Relaxed structures: ZnSe

In ZnSe, a fraction x of the Se atoms was replaced by Te. Every composition used one cell of 8 atoms with 4 of these sites, and the atoms and the lattice relaxed.

ZnSe (F-43m), relaxed in PBEsol+D3(BJ) (SIESTA):
{"group": "F-43m", "cell": {"a": 5.627}, "sites": [["Se", "4d", 0.25, 0.25, 0.75], ["Zn", "4a", 0, 0, 0]]}

Zn4TeSe3 (P-43m), relaxed in LDA (Quantum ESPRESSO):
{"group": "P-43m", "cell": {"a": 5.679}, "sites": [["Se", "3c", 0, 0.5, 0.5], ["Te", "1a", 0, 0, 0], ["Zn", "4e", 0.2594, 0.2594, 0.2594]]}

Zn2TeSe (P-4m2), relaxed in PBEsol+D3(BJ) (SIESTA):
{"group": "P-4m2", "cell": {"a": 4.134, "c": 5.822}, "sites": [["Se", "1b", 0.5, 0.5, 0], ["Te", "1d", 0, 0, 0.5], ["Zn", "2g", 0, 0.5, 0.2299]]}

ZnTe (F-43m), relaxed in PBEsol+D3(BJ) (SIESTA):
{"group": "F-43m", "cell": {"a": 6.053}, "sites": [["Te", "4d", 0.25, 0.25, 0.75], ["Zn", "4a", 0, 0, 0]]}
